Relaxed structures from a DFT study of interstitial Mg in As2Se3 (P21/c)

They can include metastable forms and reference structures, such as a clean host or a free molecule. Learned potentials proposed many of the starting structures, and made any amorphous part.

A periodic cell (As24MgSe36), relaxed in DD-RSH-CAM:
61
Lattice="0 9.9959 0 0.1042 0 12.0943 12.9675 0 0.0064" pbc="T T T"
As 12.562 6.431 0.144
Mg 2.178 0.188 0.223
As 3.713 6.666 0.194
As 8.152 6.697 0.167
Se 4.472 8.754 1.1
Se 8.853 8.726 1.179
Se 2.005 2.509 1.442
Se 0.269 9.025 1.433
Se 10.598 1.985 1.515
Se 6.149 2.075 1.491
Se 11 5.806 1.853
Se 2.219 5.989 1.93
Se 6.547 5.972 1.86
As 10.431 7.971 2.822
As 6.024 8.068 2.883
As 1.77 8.149 2.981
As 9.183 3.002 3.213
As 0.467 3.076 3.218
As 4.795 3.067 3.263
Se 8.565 0.916 4.228
Se 12.895 0.934 4.171
Se 4.23 0.972 4.266
Se 8.983 7.038 4.535
Se 0.353 7.078 4.633
Se 4.667 7.074 4.608
Se 2.017 3.844 4.894
Se 6.426 3.814 4.879
Se 10.712 3.779 4.891
As 11.416 1.732 5.9
As 2.635 1.789 5.908
As 7.063 1.779 5.92
As 10.37 8.176 6.191
As 6.043 8.261 6.243
As 1.702 8.253 6.263
Se 10.96 6.109 7.19
Se 2.487 6.226 7.25
Se 6.604 6.206 7.289
Se 12.788 2.891 7.535
Se 8.469 2.938 7.553
Se 3.976 2.976 7.561
Se 8.84 9.008 7.887
Se 4.522 9.156 7.927
Se 0.165 8.957 7.974
As 12.53 6.808 8.882
As 8.269 6.918 8.902
As 3.984 7.051 8.925
As 11.498 1.703 9.244
As 2.468 2.062 9.228
As 7.125 1.926 9.278
Se 1.865 4.213 10.182
Se 11.033 3.894 10.276
Se 6.473 4.016 10.275
Se 6.914 7.919 10.643
Se 11.171 7.64 10.651
Se 2.412 7.889 10.674
Se 4.172 1.299 10.813
Se 8.691 1.177 10.939
Se 12.944 1.035 10.954
As 0.282 3.559 11.869
As 9.401 3.205 11.965
As 4.918 3.291 11.974
